Ni2Pd (P-6m2)

This crystal was built from Co2Pd (P-6m2; itself made from Co by substitution) by replacing Co by Ni.

How was it computed?
Structure relaxed by PBEsol in the program VASP. Also run on that structure: r2SCAN (Quantum ESPRESSO). Relaxed separately: the machine-learned potential SevenNet-l3i5.

Computing times, on virtual CPUs of a shared server
Method | k-points | One run
PBEsol (VASP) | 15×15×3 | not given
r2SCAN (Quantum ESPRESSO) | 15×15×3 | 33 min on 16 CPUs
SevenNet-l3i5 | n/a | under 1 s on 1 CPU
One run is the wall time to compute the 6-atom cell from scratch, at fixed geometry with those k-points, plus any analysis of its bands, orbitals and charges, which differs between methods.

The density of states is a broadened average over interpolated bands, and can be 20% or more from the value at the Fermi level itself. The spins were started parallel, and another order may lie lower.

Where are the atoms?
Hexagonal, P-6m2 (No. 187), with a = 2.599 Å, c = 12.346 Å
Ni 2g (0, 0, 0.1541), 1e (2/3, 1/3, 0), 1b (0, 0, 1/2)
Pd 2i (2/3, 1/3, 0.3274)

What is known of its stability?
At 0 K, SevenNet-l3i5 finds no imaginary vibration at the zone centre. In PBEsol it is unstable against its elements.

What does the calculation predict?
Property | PBEsol | SevenNet-l3i5 | r2SCAN
Formation energy (eV/atom) | 0.109 | 0.070 | n/a
Spin moment per atom (μB) | 0.54 | n/a | 0.59
Volume per atom (Å³) | 12.04 | 12.55 | n/a
Bulk modulus (GPa) | n/a | 195 | n/a
Density of states at E_F (states/eV per atom) | 1.98 | n/a | 1.79

It has no band gap in PBEsol, and the states at the Fermi level are mainly Ni d and Pd d. The force field EAM disagrees on the bulk modulus, giving 137 GPa.